Zr4NiZn3 (P4/mmm)

The starting structure is a calculated one from the Alexandria database (agm005989627).

Structure relaxed by r2SCAN in our DFT code. Also run on that structure: the hybrid HSE06 (our DFT code). Relaxed separately: PBEsol (our DFT code) and the machine-learned potential SevenNet-0.

Computing times, on virtual CPUs of a shared AMD EPYC server
Method | k-points | One run
r2SCAN (our DFT code) | 12×12×3 | 52 s on 1 CPU
r2SCAN (VASP) | 12×12×3 | not given
PBEsol (our DFT code) | 12×12×3 | 38 s on 1 CPU
r2SCAN (our DFT code, second run) | 12×12×3 | 32 s on 1 CPU
SCAN+rVV10 (VASP) | 12×12×3 | not given
HSE06 (our DFT code) | 11×11×3 | 1.7 min on 8 CPUs
HISS (our DFT code) | 11×11×3 | 75 s on 8 CPUs
SevenNet-0 | n/a | under 1 s on 1 CPU
One run is the wall time to compute the 8-atom cell from scratch, at fixed geometry with those k-points, plus any analysis of its bands, orbitals and charges, which differs between methods.

The properties listed below are for a state with no moment on Ni. HSE06 tends to make a metal's bands too wide and its moments too large, so a GGA is often nearer to measurement. The density of states is a broadened average over interpolated bands, and can be 20% or more from the value at the Fermi level itself.

{"space_group": "P4/mmm (No. 123)", "abc_angstrom": [3.286, 3.286, 13.205], "angles": [90, 90, 90], "sites": [["Ni", "1c", 0.5, 0.5, 0], ["Zn", "1d", 0.5, 0.5, 0.5], ["Zn", "2h", 0.5, 0.5, 0.245], ["Zr", "2g", 0, 0, 0.1167], ["Zr", "2g", 0, 0, 0.372]]}

Property | r2SCAN | HSE06 | PBEsol | SevenNet-0
Formation energy (eV/atom) | −0.302 | n/a | −0.298 | −0.285
Volume per atom (Å³) | 17.82 | n/a | 17.33 | 18.07
Bulk modulus (GPa) | n/a | n/a | 124 | 112
Density of states at E_F (states/eV per atom) | 0.80 | 0.67 | 0.82 | n/a
Shear modulus (GPa) | n/a | n/a | 29 | 14
Debye temperature from elasticity (K) | n/a | n/a | 257 | 183
Highest phonon at Γ (cm⁻¹) | n/a | n/a | 205 | 182

It has no band gap in r2SCAN. It has none in HSE06 or HISS either.

At 0 K, PBEsol finds no imaginary vibration at the zone centre, though SevenNet-0 finds a vibration that is very soft or unstable.